Relaxed structures: La2IrGe

The outermost plane of La on both faces of a (100) film of La2IrGe was replaced by Sc, Y or Nd. The film has 16 atoms in its cell. They relaxed, at the in-plane lattice that an earlier step gave it.

A (100) film of La2IrGe, about 11 Å thick (on the ordered crystal's own axes), relaxed in PBEsol (VASP):
16
Lattice="4.163 0 0 0 8.4506 0 0 0 22.6941" pbc="T T F"
Ge 3.122 1.144 6.695
La 3.122 6.641 6.99
La 1.041 3.319 7.445
Ir 1.041 0.001 7.798
Ir 3.122 4.455 9.153
La 3.122 1.076 9.699
La 1.041 6.36 10.093
Ge 1.041 3.292 10.46
Ge 3.122 7.578 12.234
La 3.122 4.51 12.601
La 1.041 1.344 12.995
Ir 1.041 6.416 13.541
Ir 3.122 2.418 14.896
La 3.122 7.552 15.25
La 1.041 4.229 15.704
Ge 1.041 1.276 15.999

A (100) film of La2IrGe, about 11 Å thick (on the ordered crystal's own axes), relaxed in rVV10 (our DFT code):
16
Lattice="4.163 0 0 0 8.4506 0 0 0 22.6941" pbc="T T F"
Ge 3.122 1.163 6.403
La 3.122 6.585 6.724
La 1.041 3.336 7.315
Ir 1.041 8.445 7.554
Ir 3.122 4.473 9.054
La 3.122 1.054 9.572
La 1.041 6.352 10.016
Ge 1.041 3.22 10.506
Ge 3.122 7.65 12.188
La 3.122 4.518 12.678
La 1.041 1.366 13.122
Ir 1.041 6.397 13.64
Ir 3.122 2.425 15.14
La 3.122 7.534 15.379
La 1.041 4.285 15.97
Ge 1.041 1.257 16.292

A (100) film of La2IrGe, about 11 Å thick (on the ordered crystal's own axes), relaxed in r2SCAN (our DFT code):
16
Lattice="4.163 0 0 0 8.4506 0 0 0 22.6941" pbc="T T F"
Ge 3.122 1.172 6.568
La 3.122 6.654 6.809
La 1.041 3.359 7.384
Ir 1.041 0.031 7.613
Ir 3.122 4.478 9.096
La 3.122 1.074 9.624
La 1.041 6.342 10.023
Ge 1.041 3.259 10.478
Ge 3.122 7.611 12.216
La 3.122 4.528 12.671
La 1.041 1.346 13.07
Ir 1.041 6.393 13.598
Ir 3.122 2.389 15.082
La 3.122 7.511 15.31
La 1.041 4.216 15.885
Ge 1.041 1.247 16.127

A (100) film of La2IrGe, about 11 Å thick (on the ordered crystal's own axes), with Sc for the outermost La, relaxed in PBEsol (VASP):
16
Lattice="4.163 0 0 0 8.4506 0 0 0 22.3011" pbc="T T F"
Ge 3.122 0.875 6.588
La 1.041 3.313 7.244
Sc 3.122 6.613 7.165
Ir 1.041 8.345 7.578
Ir 3.122 4.464 8.872
La 3.122 1.111 9.579
La 1.041 6.376 9.86
Ge 1.041 3.329 10.255
Ge 3.122 7.542 12.046
La 3.122 4.495 12.441
La 1.041 1.308 12.723
Ir 1.041 6.407 13.429
Ir 3.122 2.525 14.723
Sc 1.041 4.257 15.136
La 3.122 7.558 15.057
Ge 1.041 1.544 15.713

A (100) film of La2IrGe, about 11 Å thick (on the ordered crystal's own axes), with Sc for the outermost La, relaxed in rVV10 (our DFT code):
16
Lattice="4.163 0 0 0 8.4506 0 0 0 22.3011" pbc="T T F"
Ge 3.122 0.936 6.278
Sc 3.122 6.629 6.967
La 1.041 3.345 7.079
Ir 1.041 8.363 7.373
Ir 3.122 4.515 8.746
La 3.122 1.059 9.438
La 1.041 6.363 9.823
Ge 1.041 3.256 10.262
Ge 3.122 7.615 12.039
La 3.122 4.507 12.478
La 1.041 1.36 12.863
Ir 1.041 6.356 13.555
Ir 3.122 2.507 14.929
La 3.122 7.525 15.222
Sc 1.041 4.242 15.335
Ge 1.041 1.484 16.023

A (100) film of La2IrGe, about 11 Å thick (on the ordered crystal's own axes), with Sc for the outermost La, relaxed in r2SCAN (our DFT code):
16
Lattice="4.163 0 0 0 8.4506 0 0 0 22.3011" pbc="T T F"
Ge 3.122 0.845 6.436
Sc 3.122 6.599 7.022
La 1.041 3.341 7.18
Ir 1.041 8.35 7.358
Ir 3.122 4.492 8.777
La 3.122 1.102 9.506
La 1.041 6.354 9.792
Ge 1.041 3.29 10.281
Ge 3.122 7.581 12.02
La 3.122 4.516 12.509
La 1.041 1.318 12.795
Ir 1.041 6.378 13.524
Ir 3.122 2.52 14.943
La 3.122 7.529 15.121
Sc 1.041 4.271 15.279
Ge 1.041 1.575 15.865

A (100) film of La2IrGe, about 11 Å thick (on the ordered crystal's own axes), with Y for the outermost La, relaxed in PBEsol (VASP):
16
Lattice="4.163 0 0 0 8.4506 0 0 0 22.3011" pbc="T T F"
Ge 3.122 1.065 6.532
Y 3.122 6.66 6.957
La 1.041 3.346 7.231
Ir 1.041 0.02 7.627
Ir 3.122 4.48 8.911
La 3.122 1.104 9.526
La 1.041 6.372 9.878
Ge 1.041 3.321 10.25
Ge 3.122 7.549 12.051
La 3.122 4.498 12.423
La 1.041 1.316 12.775
Ir 1.041 6.39 13.39
Ir 3.122 2.4 14.674
La 3.122 7.524 15.07
Y 1.041 4.21 15.345
Ge 1.041 1.354 15.769

A (100) film of La2IrGe, about 11 Å thick (on the ordered crystal's own axes), with Y for the outermost La, relaxed in rVV10 (our DFT code):
16
Lattice="4.163 0 0 0 8.4506 0 0 0 22.3011" pbc="T T F"
Ge 3.122 1.075 6.238
Y 3.122 6.606 6.726
La 1.041 3.35 7.087
Ir 1.041 8.448 7.395
Ir 3.122 4.495 8.802
La 3.122 1.066 9.4
La 1.041 6.358 9.816
Ge 1.041 3.247 10.286
Ge 3.122 7.623 12.015
La 3.122 4.513 12.485
La 1.041 1.353 12.901
Ir 1.041 6.375 13.499
Ir 3.122 2.422 14.906
La 3.122 7.52 15.214
Y 1.041 4.264 15.575
Ge 1.041 1.344 16.063

A (100) film of La2IrGe, about 11 Å thick (on the ordered crystal's own axes), with Y for the outermost La, relaxed in r2SCAN (our DFT code):
16
Lattice="4.163 0 0 0 8.4506 0 0 0 22.3011" pbc="T T F"
Ge 3.122 1.007 6.409
Y 3.122 6.588 6.761
La 1.041 3.342 7.188
Ir 1.041 0.01 7.356
Ir 3.122 4.493 8.819
La 3.122 1.108 9.489
La 1.041 6.348 9.779
Ge 1.041 3.288 10.302
Ge 3.122 7.583 11.999
La 3.122 4.523 12.522
La 1.041 1.311 12.812
Ir 1.041 6.377 13.482
Ir 3.122 2.41 14.945
La 3.122 7.528 15.113
Y 1.041 4.282 15.54
Ge 1.041 1.413 15.892
